Crystal record: HfTa2WC4 (R3m)

This crystal was built from HfTa2VC4 (R3m) by replacing V by W.

We optimised the atoms and lattice with plane-wave PBEsol in VASP, keeping the symmetry. For comparison we relaxed it with the machine-learned potential PET-MAD-S 1.6 and LAK (VASP).

Computing times, on virtual CPUs of a shared server
Method | k-points | One run
PBEsol (VASP) | 14×14×14 | 2.7 min on 8 CPUs
LAK (VASP) | 14×14×14 | 2.9 min on 16 CPUs
PET-MAD-S 1.6 | n/a | under 1 s on 1 CPU
One run is the wall time to compute the 8-atom cell from scratch, at fixed geometry with those k-points, plus any analysis of its bands, orbitals and charges, which differs between methods.

The density of states is a broadened average over interpolated bands, and can be 20% or more from the value at the Fermi level itself. The formation energy's elemental references include diamond-cubic C.

data_HfTa2WC4
_symmetry_space_group_name_H-M 'R3m'
_symmetry_Int_Tables_number 160
_cell_length_a 3.149
_cell_length_b 3.149
_cell_length_c 30.827
_cell_angle_alpha 90
_cell_angle_beta 90
_cell_angle_gamma 120
loop_
_atom_site_label
_atom_site_fract_x
_atom_site_fract_y
_atom_site_fract_z
C1 0 0 0.6235
C2 0 0 0.8737
C3 0 0 0.3784
C4 0 0 0.1244
W1 0 0 0.7511
Hf1 0 0 0.001
Ta1 0 0 0.4993
Ta2 0 0 0.2486

Property | PBEsol | PET-MAD-S 1.6 | LAK
Formation energy (eV/atom) | −0.585 | −0.620 | n/a
Volume per atom (Å³) | 11.03 | 11.18 | 11.40
Bulk modulus (GPa) | n/a | 262 | n/a
Density of states at E_F (states/eV per atom) | 0.30 | n/a | 0.29

It has no band gap in PBEsol, and the states at the Fermi level are mainly Ta d and W d.

At 0 K, PET-MAD-S 1.6 finds it unstable, with imaginary vibration in a supercell of 32 atoms (down to 146i cm⁻¹).